Crystal record: LaCo9Zn2 (R-3m)

The starting structure is that of Mg2CeNi9 (R-3m), with Ni replaced by Co, Mg replaced by Zn, and Ce replaced by La.

Method
VASP relaxed the atoms and the lattice in PBE, with PBE PAW potentials (Co, Zn, La), a 520 eV cutoff, Gaussian smearing of 0.1 eV and 7×7×7 k-points along the computed cell's own vectors. The spins are collinear and spin–orbit coupling is left out, so no moment has an orbital part. An atom's moment is the part within a sphere round it, so the atoms' moments needn't add up to the cell's. In a test, such moments on V to Ni lay typically 0.2 to 0.4 μB from measured ordered moments. In a test, a search of spin orders like the one below ended with antiparallel spins for three in four known antiferromagnets, and with parallel ones for seven in eight ferromagnets.

Computing times, on virtual CPUs of a shared Intel Xeon server
Method | k-points | Work | Runs | Total CPU time
PBE (VASP) | 7×7×7 | 1 cell of 12 atoms, relaxed | 6 | 37 h
A total includes any relaxation, mostly from another method's geometry, and further runs for band edges, spin states, other properties or references, whose cells and meshes can differ.

The PBE formation energy is against the pure elements, each relaxed by the same method, and has no fitted corrections. In a test on known compounds, such values lay typically 0.05 eV per atom from measured enthalpies, and over 0.18 in one case of ten.

Results
Net spin moment of the 12-atom cell: PBE gives 13.16 μB
Formation energy: PBE gives 0.041 eV/atom
Volume: PBE gives 13.41 Å³ per atom

In PBE the state given has parallel spins, and no gap or one of under 0.1 eV. Its spins started with sizes of 2.5 μB on Co. The crystal was first relaxed from a start with parallel spins, and two other patterns of signs were then tried at that geometry. The first state is the one given. The nearest other had antiparallel spins that cancel, and lay 37 meV per atom of Co above it. An order that wasn't tried may lie lower. The relaxation kept the symmetry of the atoms and their starting spins. Any distortions of under 0.02 Å were then averaged out.

As the formation energy is positive, the crystal is unstable against its elements in this method.

Structure
The crystal is trigonal (R-3m). Its 12-atom cell in extended XYZ format, in Å:
12
Lattice="-2.4496 4.2428 0 2.4496 4.2428 0 2.4496 -1.4143 -7.7444" pbc="T T T"
Co 1.186 0.685 -5.708
Co 2.45 2.873 -5.708
Co 1.263 4.928 -5.708
Co 1.263 6.386 -2.037
Co 0 4.199 -2.037
Co 2.45 1.414 -7.668
Co 1.186 2.144 -2.037
Co 2.45 1.414 -3.872
Co 0 5.657 -0.076
Zn 2.45 4.243 -3.347
Zn 0 2.829 -4.397
La 0 0 0

Spin moments in μB, in the same order of atoms:
PBE: 1.54 1.54 1.54 1.54 1.54 1.51 1.54 1.59 1.51 −0.05 −0.05 −0.18